Relaxed structures: MnRh4NiGa2

One point defect at a time was put into MnRh4NiGa2: Ni vacancy; Ga vacancy (site 1 of 2); Ga vacancy (site 2 of 2). The perfect cell has 32 atoms. Its lattice was held, and the atoms relaxed.

MnRh4NiGa2 (P4/mmm), spin-polarized, relaxed in PBEsol:
{"group": "P4/mmm", "cell": {"a": 4.205, "c": 5.909}, "sites": [["Ga", "1b", 0, 0, 0.5], ["Ga", "1c", 0.5, 0.5, 0], ["Mn", "1a", 0, 0, 0], ["Ni", "1d", 0.5, 0.5, 0.5], ["Rh", "4i", 0, 0.5, 0.2536]]}

A neutral Ni vacancy in MnRh4NiGa2 (P4/mmm), 32-atom cell, spin-polarized, relaxed in PBEsol:
{"group": "I4/mmm", "cell": {"a": 8.411, "c": 11.819}, "sites": [["Ga", "4d", 0, 0.5, 0.25], ["Ga", "4e", 0, 0, 0.2529], ["Ga", "8h", 0.2475, 0.2475, 0.5], ["Mn", "8f", 0.25, 0.25, 0.25], ["Ni", "2a", 0, 0, 0], ["Ni", "4c", 0, 0.5, 0], ["Rh", "16n", 0, 0.2488, 0.1227], ["Rh", "16n", 0, 0.2513, 0.376]]}

A neutral Ni vacancy in MnRh4NiGa2 (P4/mmm), 32-atom cell, spin-polarized, relaxed in r2SCAN:
{"group": "I4/mmm", "cell": {"a": 8.453, "c": 11.951}, "sites": [["Ga", "4d", 0, 0.5, 0.25], ["Ga", "4e", 0, 0, 0.2539], ["Ga", "8h", 0.2469, 0.2469, 0.5], ["Mn", "8f", 0.25, 0.25, 0.25], ["Ni", "2a", 0, 0, 0], ["Ni", "4c", 0, 0.5, 0], ["Rh", "16n", 0, 0.2486, 0.1214], ["Rh", "16n", 0, 0.2521, 0.3771]]}

A neutral Ga vacancy (site 1 of 2) in MnRh4NiGa2 (P4/mmm), 32-atom cell, spin-polarized, relaxed in PBEsol:
{"group": "I4/mmm", "cell": {"a": 8.411, "c": 11.819}, "sites": [["Ga", "2b", 0, 0, 0.5], ["Ga", "4c", 0, 0.5, 0], ["Ga", "8f", 0.25, 0.25, 0.25], ["Mn", "4d", 0, 0.5, 0.25], ["Mn", "4e", 0, 0, 0.2474], ["Ni", "8h", 0.248, 0.248, 0], ["Rh", "16n", 0, 0.2433, 0.1202], ["Rh", "16n", 0, 0.2496, 0.3764]]}

A neutral Ga vacancy (site 1 of 2) in MnRh4NiGa2 (P4/mmm), 32-atom cell, spin-polarized, relaxed in r2SCAN:
{"group": "I4/mmm", "cell": {"a": 8.453, "c": 11.951}, "sites": [["Ga", "2b", 0, 0, 0.5], ["Ga", "4c", 0, 0.5, 0], ["Ga", "8f", 0.25, 0.25, 0.25], ["Mn", "4d", 0, 0.5, 0.25], ["Mn", "4e", 0, 0, 0.2476], ["Ni", "8h", 0.2472, 0.2472, 0], ["Rh", "16n", 0, 0.2463, 0.1199], ["Rh", "16n", 0, 0.2496, 0.3779]]}

A neutral Ga vacancy (site 2 of 2) in MnRh4NiGa2 (P4/mmm), 32-atom cell, spin-polarized, relaxed in PBEsol:
{"group": "I4/mmm", "cell": {"a": 8.411, "c": 11.819}, "sites": [["Ga", "2a", 0, 0, 0], ["Ga", "4c", 0, 0.5, 0], ["Ga", "8f", 0.25, 0.25, 0.25], ["Mn", "8h", 0.2475, 0.2475, 0.5], ["Ni", "4d", 0, 0.5, 0.25], ["Ni", "4e", 0, 0, 0.252], ["Rh", "16n", 0, 0.2446, 0.376], ["Rh", "16n", 0, 0.2502, 0.1263]]}

A neutral Ga vacancy (site 2 of 2) in MnRh4NiGa2 (P4/mmm), 32-atom cell, spin-polarized, relaxed in r2SCAN:
{"group": "I4/mmm", "cell": {"a": 8.453, "c": 11.951}, "sites": [["Ga", "2a", 0, 0, 0], ["Ga", "4c", 0, 0.5, 0], ["Ga", "8f", 0.25, 0.25, 0.25], ["Mn", "8h", 0.2472, 0.2472, 0.5], ["Ni", "4d", 0, 0.5, 0.25], ["Ni", "4e", 0, 0, 0.2535], ["Rh", "16n", 0, 0.2483, 0.3727], ["Rh", "16n", 0, 0.2493, 0.1273]]}
